Crystal record: Ta2NbSe3 (R32)

This crystal was modelled from NbS (P-6m2) by replacing S by Se, then replacing 66.7% of the Nb by Ta in an ordered pattern.

Method
VASP relaxed the cell in r2SCAN, with PBE PAW potentials (Se, Nb_sv, Ta_pv), a 450 eV cutoff, Gaussian smearing of 0.1 eV. A copy was also relaxed with the hybrid HSE06 (VASP), PBEsol (GPAW) and the machine-learned potential SevenNet-l3i5.

Computing times, on virtual CPUs of a shared Intel Xeon server
Method | k-points | One run
r2SCAN (VASP) | 8×8×8 | not given
PBEsol (GPAW) | 8×8×8 | 6.1 min on 2 CPUs
MS-PBEl (VASP) | 8×8×8 | not given
HSE06 (VASP) | 6×6×6 | not given
RPA@r2SCAN (VASP) | n/a | not given
SevenNet-l3i5 | n/a | under 1 s on 1 CPU
PBEsol+DMFT (w2dynamics) | 10×10×10 | not given
One run is the wall time to compute the 6-atom cell from scratch, at fixed geometry with those k-points, plus any analysis of its bands, orbitals and charges, which differs between methods. HSE06 (VASP) takes its exact exchange from every second k-point along each axis. The RPA's time for a cell covers about twenty starts of its program, on the primitive cell and several k-meshes, which count as one run. DMFT's k-points and times are for primitive cells, which can have fewer atoms, and one run covers its bands and all the iterations of its loop.

HSE06 tends to make a metal's bands too wide and its moments too large, so a GGA is often nearer to measurement. The density of states is a broadened average over interpolated bands, and can be 20% or more from the value at the Fermi level itself.

Structure
The crystal is trigonal (R32). Its primitive cell in POSCAR format:
Ta2NbSe3
1.0
3.4199 0 3.4887
-1.71 2.9617 3.4887
-1.71 -2.9617 3.4887
Se Ta Nb
3 2 1
Direct
0.1667 0.4989 0.8344
0.4989 0.8344 0.1667
0.8344 0.1667 0.4989
0.9997 0.9997 0.9997
0.3337 0.3337 0.3337
0.6667 0.6667 0.6667

Stability
At 0 K, PBEsol finds no imaginary vibration at the zone centre, though SevenNet-l3i5 finds a vibration that is very soft or unstable.

Properties
Property | Method and value
Volume per atom (Å³) | r2SCAN gives 17.67, HSE06 gives 17.26, PBEsol gives 17.22, SevenNet-l3i5 gives 18.45
Bulk modulus (GPa) | r2SCAN gives 169, PBEsol gives 175
Density of states within 0.4 eV of E_F (states/eV per atom) | r2SCAN gives 0.66, HSE06 gives 0.52, PBEsol gives 0.70
Shear modulus (GPa) | r2SCAN gives 82, PBEsol gives 81
Debye temperature from elasticity (K) | r2SCAN gives 350, PBEsol gives 347

It has no band gap in r2SCAN, and the states at the Fermi level are mainly Ta d and Nb d. It has none in HSE06 either. Dynamical mean-field theory (PBEsol+DMFT in w2dynamics; U = 3 eV and J = 0.48 eV on Nb d; a static U of 3 eV on Se p) describes the paramagnet at 600 K. Such results depend on U and J, and some true Mott insulators stay metals. The paramagnet is a Fermi liquid. It has a mass enhancement of 1.1 and no large unscreened d moment.